Crystal record: SnGeO3 (P-31m)

SnGeO3 was built from SnGeSe3 (P-31m) by replacing Se by O.

VASP relaxed the cell in r2SCAN+rVV10, with PBE PAW potentials (O, Ge_d, Sn_d), a 520 eV cutoff, Gaussian smearing of 0.1 eV. That geometry also served for the hybrid HSE06 (VASP). A copy was also relaxed with rev-vdW-DF2 (VASP) and LDA (GPAW).

Computing times, on virtual CPUs of a shared Intel Xeon server
Method | k-points | One run
r2SCAN+rVV10 (VASP) | 6×6×5 | not given
rev-vdW-DF2 (VASP) | 6×6×5 | not given
LDA (GPAW) | 6×6×5 | 2.5 min on 2 CPUs
r2SCAN (GPAW) | 6×6×5 | 5 min on 4 CPUs
HSE06 (VASP) | 3×3×3 | not given
One run is the wall time to compute the 10-atom cell from scratch, at fixed geometry with those k-points, plus any analysis of its bands, orbitals and charges, which differs between methods.

Optical values are for the mean permittivity over polarisations, from direct transitions, broadened by 0.1 eV or more, and lack excitons, local fields and phonons. They have a k-mesh of their own (8×8×8), which can leave them a few per cent off. For HSE06 they come from the transitions of r2SCAN+rVV10, all moved by the difference between the direct gaps, which can jump by a few tenths of an eV where that gap changes its k-point or its bands. The onset of absorption is not the band gap. In tests on known crystals, it was typically 23% too low in PBEsol and 8% too low in r2SCAN, but 9% too high with the hybrid HSE06. In tests on transparent crystals, the index at 589 nm was typically 11% too high in PBEsol and 6% too high in r2SCAN, and 3 or 4% off with the hybrid HSE06.

The crystal is trigonal (P-31m). Its primitive cell in fractional coordinates:
a, b, c = 5.546, 5.546, 4.893 Å; α, β, γ = 90°, 90°, 120°
Ge 0 0 0.251
Ge 0 0 0.749
O 0.361 0 0.2243
O 0.639 0 0.7757
O 0 0.361 0.2243
O 0 0.639 0.7757
O 0.639 0.639 0.2243
O 0.361 0.361 0.7757
Sn 0.3333 0.6667 0
Sn 0.6667 0.3333 0

Sn has 6 O at 2.09 Å.

Property | Method and value
Band gap (eV) | r2SCAN+rVV10 gives 1.49, HSE06 gives 2.17, rev-vdW-DF2 gives 0.86, LDA gives 1.01
Formation energy (eV/atom) | r2SCAN+rVV10 gives −1.452, rev-vdW-DF2 gives −1.397, LDA gives −1.559
Volume per atom (Å³) | r2SCAN+rVV10 gives 13.03, rev-vdW-DF2 gives 13.52, LDA gives 12.82
Onset of strong absorption (10 per μm), in eV | r2SCAN+rVV10 gives 2.16, HSE06 gives 2.75, rev-vdW-DF2 gives 1.42
Reflectance at 589 nm (%) | r2SCAN+rVV10 gives 23.1, HSE06 gives 17.6, rev-vdW-DF2 gives 19.0
Refractive index at 589 nm | r2SCAN+rVV10 gives 2.80, HSE06 gives 2.45, rev-vdW-DF2 gives 2.51

In r2SCAN+rVV10 the gap is indirect; the valence edge is mainly O p and Ge p; the conduction edge is mainly Ge s and O p.